Relaxed structures: La2Pt3AgSi4

One point defect at a time was put into La2Pt3AgSi4: Si vacancy (site 1 of 3); Si vacancy (site 2 of 3); Si-on-Pt antisite (5-fold site). The perfect cell has 40 atoms. Its lattice was held, and the atoms relaxed.

A neutral Si vacancy (site 1 of 3) in La2Pt3AgSi4 (P-4m2), 40-atom cell, relaxed in r2SCAN:
{"group": "I-4m2", "cell": {"a": 8.628, "c": 20.004}, "sites": [["Ag", "2a", 0, 0, 0], ["Ag", "2b", 0, 0, 0.5], ["Ag", "4f", 0, 0.5, 0.5002], ["La", "8i", 0, 0.2505, 0.8724], ["La", "8i", 0, 0.2541, 0.3709], ["Pt", "8g", 0.2498, 0.2498, 0.5], ["Pt", "8i", 0, 0.242, 0.1907], ["Pt", "8i", 0, 0.2525, 0.6913], ["Si", "2d", 0, 0.5, 0.75], ["Si", "4e", 0, 0, 0.2546], ["Si", "8h", 0.2457, 0.2543, 0.25], ["Si", "8i", 0, 0.2487, 0.5689], ["Si", "8i", 0, 0.2504, 0.0685]]}

A neutral Si vacancy (site 1 of 3) in La2Pt3AgSi4 (P-4m2), 40-atom cell, relaxed in PBEsol:
{"group": "I-4m2", "cell": {"a": 8.564, "c": 19.835}, "sites": [["Ag", "2a", 0, 0, 0], ["Ag", "2b", 0, 0, 0.5], ["Ag", "4f", 0, 0.5, 0.5002], ["La", "8i", 0, 0.2497, 0.872], ["La", "8i", 0, 0.254, 0.3708], ["Pt", "8g", 0.2497, 0.2497, 0.5], ["Pt", "8i", 0, 0.2448, 0.191], ["Pt", "8i", 0, 0.2525, 0.6909], ["Si", "2d", 0, 0.5, 0.75], ["Si", "4e", 0, 0, 0.2544], ["Si", "8h", 0.2465, 0.2535, 0.25], ["Si", "8i", 0, 0.2489, 0.5688], ["Si", "8i", 0, 0.2502, 0.0685]]}

A neutral Si vacancy (site 2 of 3) in La2Pt3AgSi4 (P-4m2), 40-atom cell, relaxed in r2SCAN:
{"group": "I-4m2", "cell": {"a": 8.628, "c": 20.004}, "sites": [["Ag", "8h", 0.2496, 0.2504, 0.75], ["La", "8i", 0, 0.2462, 0.8787], ["La", "8i", 0, 0.2503, 0.3776], ["Pt", "2c", 0, 0.5, 0.25], ["Pt", "2d", 0, 0.5, 0.75], ["Pt", "4e", 0, 0, 0.2496], ["Pt", "8i", 0, 0.2475, 0.5588], ["Pt", "8i", 0, 0.2572, 0.0589], ["Si", "2b", 0, 0, 0.5], ["Si", "4f", 0, 0.5, 0.5049], ["Si", "8g", 0.2457, 0.2457, 0], ["Si", "8i", 0, 0.2506, 0.1814], ["Si", "8i", 0, 0.2517, 0.681]]}

A neutral Si vacancy (site 2 of 3) in La2Pt3AgSi4 (P-4m2), 40-atom cell, relaxed in PBEsol:
{"group": "I-4m2", "cell": {"a": 8.564, "c": 19.835}, "sites": [["Ag", "8h", 0.25, 0.25, 0.25], ["La", "8i", 0, 0.2464, 0.8788], ["La", "8i", 0, 0.251, 0.378], ["Pt", "2c", 0, 0.5, 0.25], ["Pt", "2d", 0, 0.5, 0.75], ["Pt", "4e", 0, 0, 0.2497], ["Pt", "8i", 0, 0.2473, 0.5593], ["Pt", "8i", 0, 0.2547, 0.0586], ["Si", "2b", 0, 0, 0.5], ["Si", "4f", 0, 0.5, 0.5047], ["Si", "8g", 0.2466, 0.2466, 0], ["Si", "8i", 0, 0.2506, 0.1812], ["Si", "8i", 0, 0.2514, 0.6813]]}

A neutral Si-on-Pt antisite (5-fold site) in La2Pt3AgSi4 (P-4m2), 40-atom cell, relaxed in r2SCAN:
40
Lattice="0 8.6281 0 -8.6281 0 0 4.314 4.314 10.0022" pbc="T T T"
Pt -4.314 0.017 0.003
Pt -4.314 4.297 0.003
Ag -6.495 6.471 0.01
Ag -2.134 6.471 0.01
Si -6.471 4.307 1.377
Si -2.157 4.307 1.377
Si -6.471 8.636 1.377
Si -2.157 8.636 1.377
La -4.314 2.157 2.528
La 0 2.157 2.5
La 0 6.471 2.538
La -4.314 6.471 2.567
Pt -6.493 4.292 3.855
Pt -2.135 4.292 3.855
Pt -6.493 8.65 3.855
Pt -2.135 8.65 3.855
Si -6.434 2.157 4.992
Si -2.194 2.157 4.992
Si -4.314 4.316 4.99
Si 0 4.35 4.996
Si -6.473 6.471 4.993
Si -2.155 6.471 4.993
Si -4.314 8.627 4.99
Si 0 8.592 4.996
Pt -4.314 6.471 6.137
Pt 0 6.471 6.177
Pt -4.314 10.785 6.172
Si 0 10.785 6.291
La -2.14 4.292 7.422
La 2.14 4.292 7.422
La -2.14 8.65 7.422
La 2.14 8.65 7.422
Si -4.314 6.471 8.602
Si 0 6.471 8.642
Si -4.314 10.785 8.639
Si 0 10.785 8.745
Ag -2.164 6.471 9.976
Ag 2.164 6.471 9.976
Pt -4.314 8.637 9.985
Pt -4.314 12.933 9.985

A neutral Si-on-Pt antisite (5-fold site) in La2Pt3AgSi4 (P-4m2), 40-atom cell, relaxed in PBEsol:
40
Lattice="0 8.5641 0 -8.5641 0 0 4.282 4.282 9.9174" pbc="T T T"
Pt -4.282 0.022 0.005
Pt -4.282 4.26 0.005
Ag -6.454 6.423 0.011
Ag -2.111 6.423 0.011
Si -6.423 4.275 1.362
Si -2.141 4.275 1.362
Si -6.423 8.571 1.362
Si -2.141 8.571 1.362
La -4.282 2.141 2.517
La 0 2.141 2.484
La -4.282 6.423 2.546
La 0 6.423 2.526
Pt -6.444 4.261 3.812
Pt -2.12 4.261 3.812
Pt -6.444 8.585 3.812
Pt -2.12 8.585 3.812
Si -4.282 4.285 4.948
Si -4.282 8.561 4.948
Si -6.398 2.141 4.95
Si -2.167 2.141 4.95
Si 0 4.308 4.954
Si -6.423 6.423 4.951
Si -2.141 6.423 4.951
Si 0 8.539 4.954
Pt -4.282 6.423 6.097
Pt 0 6.423 6.126
Pt -4.282 10.705 6.123
Si 0 10.705 6.257
La -2.118 4.254 7.354
La 2.118 4.254 7.354
La -2.118 8.592 7.354
La 2.118 8.592 7.354
Si -4.282 6.423 8.531
Si 0 6.423 8.565
Si -4.282 10.705 8.562
Si 0 10.705 8.688
Pt -4.282 4.279 9.899
Ag -2.147 6.423 9.89
Ag 2.147 6.423 9.89
Pt -4.282 8.567 9.899
